Crystal record: Ta2Ir5Rh (Amm2)

Ta2Ir5Rh was built from Ta2Ir5Co (Amm2) by replacing Co by Rh.

Method
PBEsol: plane-wave DFT (VASP), gave the structure
HSE06: hybrid DFT (VASP), at the PBEsol geometry
PET-OMat-S: machine-learned potential, relaxed for itself

Computing times, on virtual CPUs of a shared Intel Xeon server
Method | k-points | One run
PBEsol (VASP) | 9×8×8 | not given
r2SCAN (VASP) | 9×8×8 | not given
HSE06 (VASP) | 8×6×6 | not given
PET-OMat-S | n/a | under 1 s on 1 CPU
PBEsol+DMFT (w2dynamics) | 8×8×8 | 11 min on 8 CPUs
One run is the wall time to compute the 8-atom cell from scratch, at fixed geometry with those k-points, plus any analysis of its bands, orbitals and charges, which differs between methods. HSE06 (VASP) takes its exact exchange from every second k-point along each axis. DMFT's k-points and times are for primitive cells, which can have fewer atoms, and one run covers its bands and all the iterations of its loop.

HSE06 tends to make a metal's bands too wide and its moments too large, so a GGA is often nearer to measurement. The density of states is a broadened average over interpolated bands, and can be 20% or more from the value at the Fermi level itself.

Structure
The crystal is orthorhombic, Amm2 (No. 38), with a = 4.436 Å, b = 5.516 Å, c = 9.541 Å. Its sites are Rh 2a (0, 0, 0.498); Ta 2a (0, 0, 0.000), 2b (1/2, 0, 0.667); Ir 2b (1/2, 0, 0.170), 4d (0, 0.246, 0.252), 4e (1/2, 0.245, 0.416).

Properties
Method | Formation energy (eV/atom) | Volume per atom (Å³) | Bulk modulus (GPa) | Density of states at E_F (states/eV per atom)
PBEsol | −0.672 | 14.59 | n/a | 0.40
HSE06 | n/a | n/a | n/a | 0.24
PET-OMat-S | −0.673 | 15.05 | 326 | n/a

It has no band gap in PBEsol, and the states at the Fermi level are mainly Ir d. It has none in HSE06 either. Dynamical mean-field theory (PBEsol+DMFT in w2dynamics; U = 4.5 eV and J = 0.67 eV on Rh d) describes the paramagnet at 600 K. Such results depend on U and J. The paramagnet is a Fermi liquid. It has a mass enhancement of 1.0 and no large unscreened d moment.

Stability
At 0 K, PET-OMat-S finds no imaginary vibration in a supercell of 64 atoms.